Computed properties of LaMn2Li3 (P6/mmm)

This crystal was modelled from LaMn2Ni3 (P6/mmm) by replacing Ni by Li.

Method
The geometry is from PBEsol (VASP, 520 eV cutoff) under symmetry constraints. Values from the machine-learned potential MACE-MPA-0 follow a separate relaxation.

Computing times, on virtual CPUs of a shared server
Method | k-points | One run
PBEsol (VASP) | 8×8×9 | 2.6 min on 2 CPUs
MACE-MPA-0 | n/a | under 1 s on 1 CPU
One run is the wall time to compute the 6-atom cell from scratch, at fixed geometry with those k-points, plus any analysis of its bands, orbitals and charges, which differs between methods.

The density of states is a broadened average over interpolated bands, and can be 20% or more from the value at the Fermi level itself. The formation energy's elemental references include antiferromagnetic fcc Mn. Bulk LaMn2Li3 was computed with parallel spins. At its relaxed geometry under PBEsol, the lower of two antiparallel starts ends about 30 meV per magnetic atom lower, so the moment, gap and stability given are not the ground state's.

Structure
data_LaMn2Li3
_symmetry_space_group_name_H-M 'P6/mmm'
_symmetry_Int_Tables_number 191
_cell_length_a 5.197
_cell_length_b 5.197
_cell_length_c 4.792
_cell_angle_alpha 90
_cell_angle_beta 90
_cell_angle_gamma 120
loop_
_atom_site_label
_atom_site_fract_x
_atom_site_fract_y
_atom_site_fract_z
Mn1 0.3333 0.6667 0
Li1 0 0.5 0.5
La1 0 0 0

Properties
Property | PBEsol | MACE-MPA-0
Formation energy (eV/atom) | 0.369 | 0.248
Spin moment per atom (μB) | 1.11 | n/a
Volume per atom (Å³) | 18.68 | 18.90
Bulk modulus (GPa) | n/a | 35
Density of states at E_F (states/eV per atom) | 0.93 | n/a

It has no band gap in PBEsol.

Stability
At 0 K, MACE-MPA-0 finds no imaginary vibration in a supercell of 48 atoms. In PBEsol it is unstable against its elements.